Relaxed structures: TiNb5Mo6

One point defect at a time was put into TiNb5Mo6: Nb vacancy (site 2 of 3); Nb vacancy (site 3 of 3); Ti-on-Mo antisite (next to 7 Nb and 1 Ti). The perfect cell has 24 atoms. Its lattice was held, and the atoms relaxed.

A neutral Nb vacancy (site 2 of 3) in TiNb5Mo6 (Immm), 24-atom cell, relaxed in r2SCAN:
23
Lattice="4.5358 6.4194 0 -4.5358 6.4194 0 -2.2679 3.2097 6.8061" pbc="T T T"
Ti -4.536 6.419 0.005
Ti 0 6.419 0
Nb -2.268 3.21 2.266
Mo -0.008 4.797 2.281
Nb -2.268 6.427 2.255
Nb 2.268 6.412 2.255
Mo -4.549 7.989 2.302
Mo 0.008 8.042 2.281
Nb -2.268 9.629 2.267
Mo 0.013 11.269 2.302
Mo -2.313 4.831 4.54
Nb 0 6.419 4.538
Mo -2.317 8.01 4.54
Mo 2.313 8.008 4.54
Mo -2.219 11.248 4.54
Nb -4.533 9.613 4.562
Nb -0.002 9.645 4.562
Nb -2.271 6.424 6.792
Mo -4.549 7.992 6.77
Mo 0.007 8.034 6.794
Mo -4.543 11.224 6.794
Mo 0.013 11.266 6.77
Nb -2.264 12.835 6.792

A neutral Nb vacancy (site 2 of 3) in TiNb5Mo6 (Immm), 24-atom cell, relaxed in PBEsol:
23
Lattice="4.5004 6.3679 0 -4.5004 6.3679 0 -2.2502 3.184 6.7537" pbc="T T T"
Ti -4.5 6.368 0.004
Nb -2.25 3.184 2.248
Nb -2.254 6.373 2.24
Nb 2.254 6.363 2.24
Mo -0.007 4.761 2.261
Mo -4.512 7.928 2.279
Mo 0.007 7.975 2.261
Nb -2.25 9.552 2.25
Mo 0.012 11.176 2.279
Mo -2.29 4.79 4.507
Nb 0 6.368 4.504
Mo -2.295 7.95 4.507
Mo 2.29 7.946 4.507
Nb -4.498 9.538 4.524
Nb -0.003 9.566 4.524
Mo -2.205 11.154 4.507
Nb -2.256 6.37 6.741
Mo -4.512 7.934 6.721
Mo 0.006 7.972 6.742
Mo -4.507 11.132 6.742
Mo 0.011 11.17 6.721
Nb -2.244 12.734 6.741
Ti -2.25 9.552 6.753

A neutral Nb vacancy (site 3 of 3) in TiNb5Mo6 (Immm), 24-atom cell, relaxed in r2SCAN:
23
Lattice="4.5358 6.4194 0 -4.5358 6.4194 0 -2.2679 3.2097 6.8061" pbc="T T T"
Mo -2.278 4.786 0.007
Ti -4.512 6.434 0
Ti -0.024 6.404 0
Mo -2.258 8.053 0.007
Mo 2.285 4.866 0.057
Mo 2.25 7.973 0.057
Nb -2.268 6.419 2.244
Mo 0.053 4.83 2.263
Mo -4.589 8.009 2.263
Mo 0.051 8.007 2.27
Nb -2.268 9.647 2.271
Nb 2.268 9.611 2.271
Mo -0.051 11.251 2.27
Mo -2.277 4.802 4.522
Nb -4.538 6.422 4.523
Nb 0.002 6.417 4.523
Mo -2.258 8.037 4.522
Mo 2.255 7.993 4.502
Mo -2.255 11.265 4.502
Nb -4.536 9.629 4.555
Nb 0 9.629 4.579
Nb -2.268 6.419 6.805
Nb -2.268 12.839 6.803

A neutral Nb vacancy (site 3 of 3) in TiNb5Mo6 (Immm), 24-atom cell, relaxed in PBEsol:
23
Lattice="4.5004 6.3679 0 -4.5004 6.3679 0 -2.2502 3.184 6.7537" pbc="T T T"
Nb 0 3.184 -0.001
Mo -2.259 4.753 0.008
Ti -4.485 6.378 0.001
Ti -0.015 6.358 0.001
Mo -2.242 7.983 0.008
Mo 2.265 4.823 0.05
Mo 2.235 7.912 0.05
Mo 0.048 4.792 2.244
Nb -2.25 6.368 2.23
Mo -4.549 7.943 2.244
Mo 0.044 7.942 2.25
Nb 2.251 9.536 2.252
Nb -2.251 9.568 2.252
Mo -0.044 11.162 2.25
Mo -2.258 4.763 4.49
Nb 0.005 6.368 4.492
Mo 2.24 7.933 4.473
Mo -2.242 7.973 4.49
Nb -4.5 9.552 4.517
Nb 0 9.552 4.537
Mo -2.24 11.171 4.473
Nb -0.005 12.736 4.492
Nb -2.25 12.736 6.752

A neutral Ti-on-Mo antisite (next to 7 Nb and 1 Ti) in TiNb5Mo6 (Immm), 24-atom cell, relaxed in r2SCAN:
24
Lattice="4.5358 6.4194 0 -4.5358 6.4194 0 -2.2679 3.2097 6.8061" pbc="T T T"
Ti 0.003 0.005 0
Mo 2.267 4.813 0.003
Mo -2.244 8.028 0.028
Mo 2.239 8.03 0.032
Nb -2.3 6.402 2.24
Nb 2.301 6.4 2.242
Nb -2.239 3.227 2.273
Mo -0.005 4.841 2.271
Mo -4.537 8.026 2.27
Ti 0 8.027 2.267
Nb -2.298 9.647 2.27
Mo 0.005 11.197 2.274
Mo -2.268 4.818 4.549
Nb -4.532 6.425 4.539
Mo -2.234 8.021 4.502
Mo 2.238 8.024 4.511
Mo -2.268 11.235 4.536
Nb -0.004 6.396 4.566
Nb -4.537 9.622 4.571
Nb 0.001 9.65 4.602
Nb -2.271 6.418 6.802
Mo -4.534 8.021 6.791
Ti -2.27 9.6 6.763
Nb -2.265 12.869 6.772

A neutral Ti-on-Mo antisite (next to 7 Nb and 1 Ti) in TiNb5Mo6 (Immm), 24-atom cell, relaxed in PBEsol:
24
Lattice="4.5004 6.3679 0 -4.5004 6.3679 0 -2.2502 3.184 6.7537" pbc="T T T"
Ti 0.003 0.006 0
Mo 2.248 4.777 0.003
Mo -2.23 7.963 0.021
Mo 2.228 7.961 0.023
Nb -2.278 6.354 2.227
Nb 2.279 6.352 2.227
Nb -2.225 3.198 2.253
Mo -0.004 4.795 2.252
Mo -4.502 7.96 2.251
Ti 0 7.963 2.251
Nb -2.276 9.567 2.252
Mo 0.004 11.118 2.254
Mo -2.25 4.777 4.511
Nb -0.003 6.348 4.528
Nb -4.497 6.373 4.506
Mo -2.224 7.959 4.476
Mo 2.226 7.959 4.484
Nb -4.502 9.545 4.531
Mo -2.251 11.144 4.502
Nb 0.001 9.571 4.559
Nb -2.253 6.366 6.749
Mo -4.499 7.959 6.743
Ti -2.253 9.525 6.715
Nb -2.247 12.762 6.726
